Relaxed structures: TaAs2

Biaxial strain was applied to TaAs2 in the (010) plane. Positive strain is tensile. The atoms and the rest of the lattice relaxed, so that the only stress is the imposed one.

TaAs2 (C2/m), -0.8% biaxial strain in the (010) plane, relaxed in PBEsol (GPAW):
{"group": "C2/m", "cell": {"a": 9.27, "b": 3.391, "c": 7.693, "beta": 119.68}, "sites": [["As", "4i", 0.0942, 0.5, 0.8903], ["As", "4i", 0.1404, 0, 0.5278], ["Ta", "4i", 0.1569, 0, 0.1948]]}

TaAs2 (C2/m), +0.8% biaxial strain in the (010) plane, relaxed in PBEsol (GPAW):
{"group": "C2/m", "cell": {"a": 9.42, "b": 3.356, "c": 7.817, "beta": 119.68}, "sites": [["As", "4i", 0.0952, 0.5, 0.8924], ["As", "4i", 0.1402, 0, 0.5268], ["Ta", "4i", 0.1566, 0, 0.1954]]}

TaAs2 (C2/m), +1.6% biaxial strain in the (010) plane, relaxed in PBEsol (GPAW):
{"group": "C2/m", "cell": {"a": 9.494, "b": 3.34, "c": 7.879, "beta": 119.68}, "sites": [["As", "4i", 0.0956, 0.5, 0.8936], ["As", "4i", 0.1403, 0, 0.5266], ["Ta", "4i", 0.1565, 0, 0.1958]]}

TaAs2 (C2/m), +1.6% biaxial strain in the (010) plane, other dimensions held, relaxed in PBEsol (GPAW):
{"group": "C2/m", "cell": {"a": 9.494, "b": 3.373, "c": 7.879, "beta": 119.68}, "sites": [["As", "4i", 0.0953, 0.5, 0.8939], ["As", "4i", 0.1407, 0, 0.527], ["Ta", "4i", 0.1564, 0, 0.1956]]}
